Crystal record: Ni3Ru2Al3 (Pmm2)

Ni3Ru2Al3 was modelled from Ti3Ru2Al3 (Pmm2; itself made from Ti3Al5 by substitution) by replacing Ti by Ni.

PBE: plane-wave DFT (VASP), gave the structure
PET-OMat-S: machine-learned potential, relaxed for itself
revTPSS: meta-GGA DFT (VASP), relaxed for itself

Computing times, on virtual CPUs of a shared server
Method | k-points | One run
PBE (VASP) | 11×8×4 | 2.9 min on 1 CPU
revTPSS (VASP) | 11×8×4 | 68 s on 16 CPUs
PET-OMat-S | n/a | under 1 s on 1 CPU
One run is the wall time to compute the 8-atom cell from scratch, at fixed geometry with those k-points, plus any analysis of its bands, orbitals and charges, which differs between methods.

The cell's proportions changed by 59% as it relaxed. The density of states is a broadened average over interpolated bands, and can be 20% or more from the value at the Fermi level itself. The properties listed below are for a state with no moment on Ni.

Method | Formation energy (eV/atom) | Volume per atom (Å³) | Bulk modulus (GPa) | Density of states at E_F (states/eV per atom)
PBE | −0.400 | 12.68 | n/a | 0.92
PET-OMat-S | −0.405 | 12.62 | 184 | n/a
revTPSS | n/a | 12.26 | n/a | 0.86

It has no band gap in PBE, and the states at the Fermi level are mainly Ru d and Ni d.

At 0 K, PET-OMat-S finds no imaginary vibration in a supercell of 64 atoms.

The crystal is orthorhombic (Pmm2). Its primitive cell in fractional coordinates:
a, b, c = 3.873, 3.901, 6.713 Å; α, β, γ = 90°, 90°, 90°
Al 0 0.5 0.2602
Al 0.5 0 0.2529
Al 0.5 0 0.7402
Ni 0 0 0.476
Ni 0.5 0.5 0.0154
Ni 0.5 0.5 0.5007
Ru 0 0.5 0.7497
Ru 0 0 0.0049